Relaxed structures: HfTa2C3

In HfTa2C3, every Ta atom was replaced by Ti or Zr. Each began in the structure of HfTa2C3, and the atoms and the lattice relaxed within its symmetry.

HfTa2C3 (I4/mmm), relaxed in LDA (VASP):
{"group": "I4/mmm", "cell": {"a": 3.162, "c": 13.394}, "sites": [["C", "2a", 0, 0, 0], ["C", "4e", 0, 0, 0.3314], ["Hf", "2b", 0, 0, 0.5], ["Ta", "4e", 0, 0, 0.1663]]}

HfZr2C3 (I4/mmm), held on the lattice of HfTa2C3, relaxed in LDA (VASP):
{"group": "I4/mmm", "cell": {"a": 3.163, "c": 13.393}, "sites": [["C", "2a", 0, 0, 0], ["C", "4e", 0, 0, 0.3343], ["Hf", "2b", 0, 0, 0.5], ["Zr", "4e", 0, 0, 0.1663]]}

HfZr2C3 (I4/mmm), held on the lattice of HfTa2C3, relaxed in r2SCAN (our DFT code):
{"group": "I4/mmm", "cell": {"a": 3.194, "c": 13.53}, "sites": [["C", "2a", 0, 0, 0], ["C", "4e", 0, 0, 0.3343], ["Hf", "2b", 0, 0, 0.5], ["Zr", "4e", 0, 0, 0.1663]]}
